Relaxed structures: PtGaSi

In PtGaSi, every Ga atom was replaced by Al, Zn or Ge. Each began in the structure of PtGaSi, and the atoms and the lattice relaxed within its symmetry.

PtGaSi (P4/nmm), relaxed in optB86b-vdW (VASP):
{"group": "P4/nmm", "origin": 2, "cell": {"a": 4.127, "c": 5.961}, "sites": [["Ga", "2a", 0.25, 0.75, 0], ["Pt", "2c", 0.25, 0.25, 0.7237], ["Si", "2b", 0.25, 0.75, 0.5]]}

PtAlSi (P4/nmm), relaxed in PBEsol (our DFT code):
{"group": "P4/nmm", "origin": 2, "cell": {"a": 4.141, "c": 5.697}, "sites": [["Al", "2a", 0.25, 0.75, 0], ["Pt", "2c", 0.25, 0.25, 0.7309], ["Si", "2b", 0.25, 0.75, 0.5]]}

PtAlSi (P4/nmm), relaxed in optB86b-vdW (VASP):
{"group": "P4/nmm", "origin": 2, "cell": {"a": 4.173, "c": 5.71}, "sites": [["Al", "2a", 0.25, 0.75, 0], ["Pt", "2c", 0.25, 0.25, 0.7336], ["Si", "2b", 0.25, 0.75, 0.5]]}

PtZnSi (P4/nmm), relaxed in PBEsol (our DFT code):
{"group": "P4/nmm", "origin": 2, "cell": {"a": 4.134, "c": 5.728}, "sites": [["Pt", "2c", 0.25, 0.25, 0.7136], ["Si", "2b", 0.25, 0.75, 0.5], ["Zn", "2a", 0.25, 0.75, 0]]}

PtZnSi (P4/nmm), relaxed in optB86b-vdW (VASP):
{"group": "P4/nmm", "origin": 2, "cell": {"a": 4.172, "c": 5.763}, "sites": [["Pt", "2c", 0.25, 0.25, 0.7121], ["Si", "2b", 0.25, 0.75, 0.5], ["Zn", "2a", 0.25, 0.75, 0]]}

PtGeSi (P4/nmm), relaxed in PBEsol (our DFT code):
{"group": "P4/nmm", "origin": 2, "cell": {"a": 4.134, "c": 5.955}, "sites": [["Ge", "2a", 0.25, 0.75, 0], ["Pt", "2c", 0.25, 0.25, 0.7247], ["Si", "2b", 0.25, 0.75, 0.5]]}

PtGeSi (P4/nmm), relaxed in optB86b-vdW (VASP):
{"group": "P4/nmm", "origin": 2, "cell": {"a": 4.175, "c": 6.017}, "sites": [["Ge", "2a", 0.25, 0.75, 0], ["Pt", "2c", 0.25, 0.25, 0.7211], ["Si", "2b", 0.25, 0.75, 0.5]]}

PtAlSi (P4/nmm), held on the lattice of PtGaSi, relaxed in r2SCAN (our DFT code):
{"group": "P4/nmm", "origin": 2, "cell": {"a": 4.101, "c": 5.93}, "sites": [["Al", "2a", 0.25, 0.75, 0], ["Pt", "2c", 0.25, 0.25, 0.732], ["Si", "2b", 0.25, 0.75, 0.5]]}

PtAlSi (P4/nmm), held on the lattice of PtGaSi, relaxed in PBEsol (our DFT code):
{"group": "P4/nmm", "origin": 2, "cell": {"a": 4.094, "c": 5.927}, "sites": [["Al", "2a", 0.25, 0.75, 0], ["Pt", "2c", 0.25, 0.25, 0.7318], ["Si", "2b", 0.25, 0.75, 0.5]]}

PtAlSi (P4/nmm), held on the lattice of PtGaSi, relaxed in optB86b-vdW (VASP):
{"group": "P4/nmm", "origin": 2, "cell": {"a": 4.127, "c": 5.96}, "sites": [["Al", "2a", 0.25, 0.75, 0], ["Pt", "2c", 0.25, 0.25, 0.7353], ["Si", "2b", 0.25, 0.75, 0.5]]}
